Relaxed structures: Ca3Cu4

In Ca3Cu4, one Cu atom in 16 (site 1 of 3) was replaced by Fe, Ag or Au. All runs used one cell of 28 atoms, in which the atoms and the lattice relaxed.

Ca3Cu4 (R-3), relaxed in r2SCAN:
{"group": "R-3", "cell": {"a": 13.792, "c": 5.314}, "sites": [["Ca", "18f", 0.054, 0.2085, 0.2459], ["Cu", "3a", 0, 0, 0], ["Cu", "3b", 0, 0, 0.5], ["Cu", "18f", 0.034, 0.4282, 0.4112]]}

Fe substituting for Cu (site 1 of 3) in Ca3Cu4 (R-3), 1 in 16, spin-polarized, relaxed in PBEsol:
{"group": "R-3", "cell": {"a": 13.46, "c": 10.736}, "sites": [["Ca", "18f", 0.0518, 0.8454, 0.3753], ["Ca", "18f", 0.053, 0.8433, 0.8802], ["Cu", "3b", 0, 0, 0.5], ["Cu", "6c", 0, 0, 0.2388], ["Cu", "18f", 0.0363, 0.6048, 0.7957], ["Cu", "18f", 0.0401, 0.6077, 0.2939], ["Fe", "3a", 0, 0, 0]]}

Fe substituting for Cu (site 1 of 3) in Ca3Cu4 (R-3), 1 in 16, spin-polarized, relaxed in r2SCAN (doubtful):
{"group": "R-3", "cell": {"a": 13.721, "c": 10.716}, "sites": [["Ca", "18f", 0.0528, 0.845, 0.3768], ["Ca", "18f", 0.0537, 0.8445, 0.8765], ["Cu", "3b", 0, 0, 0.5], ["Cu", "6c", 0, 0, 0.2488], ["Cu", "18f", 0.0355, 0.6041, 0.7938], ["Cu", "18f", 0.0358, 0.6077, 0.2937], ["Fe", "3a", 0, 0, 0]]}

Ag substituting for Cu (site 1 of 3) in Ca3Cu4 (R-3), 1 in 16, relaxed in PBEsol:
{"group": "R-3", "cell": {"a": 13.568, "c": 10.748}, "sites": [["Ag", "3a", 0, 0, 0], ["Ca", "18f", 0.0522, 0.842, 0.3792], ["Ca", "18f", 0.0524, 0.8417, 0.874], ["Cu", "3b", 0, 0, 0.5], ["Cu", "6c", 0, 0, 0.2608], ["Cu", "18f", 0.0364, 0.606, 0.2953], ["Cu", "18f", 0.039, 0.6053, 0.7942]]}

Ag substituting for Cu (site 1 of 3) in Ca3Cu4 (R-3), 1 in 16, relaxed in r2SCAN:
{"group": "R-3", "cell": {"a": 13.788, "c": 10.751}, "sites": [["Ag", "3a", 0, 0, 0], ["Ca", "18f", 0.0529, 0.8427, 0.3794], ["Ca", "18f", 0.0532, 0.8433, 0.873], ["Cu", "3b", 0, 0, 0.5], ["Cu", "6c", 0, 0, 0.2631], ["Cu", "18f", 0.0334, 0.6059, 0.295], ["Cu", "18f", 0.0371, 0.6051, 0.7934]]}

Au substituting for Cu (site 1 of 3) in Ca3Cu4 (R-3), 1 in 16, relaxed in PBEsol:
{"group": "R-3", "cell": {"a": 13.604, "c": 10.678}, "sites": [["Au", "3a", 0, 0, 0], ["Ca", "18f", 0.0531, 0.8433, 0.8759], ["Ca", "18f", 0.0533, 0.8433, 0.3788], ["Cu", "3b", 0, 0, 0.5], ["Cu", "6c", 0, 0, 0.2589], ["Cu", "18f", 0.0362, 0.6062, 0.2952], ["Cu", "18f", 0.0366, 0.6053, 0.7949]]}

Au substituting for Cu (site 1 of 3) in Ca3Cu4 (R-3), 1 in 16, relaxed in r2SCAN:
{"group": "R-3", "cell": {"a": 13.83, "c": 10.677}, "sites": [["Au", "3a", 0, 0, 0], ["Ca", "18f", 0.0539, 0.8448, 0.8754], ["Ca", "18f", 0.0541, 0.8443, 0.3788], ["Cu", "3b", 0, 0, 0.5], ["Cu", "6c", 0, 0, 0.2602], ["Cu", "18f", 0.0334, 0.6064, 0.295], ["Cu", "18f", 0.0344, 0.6055, 0.7945]]}
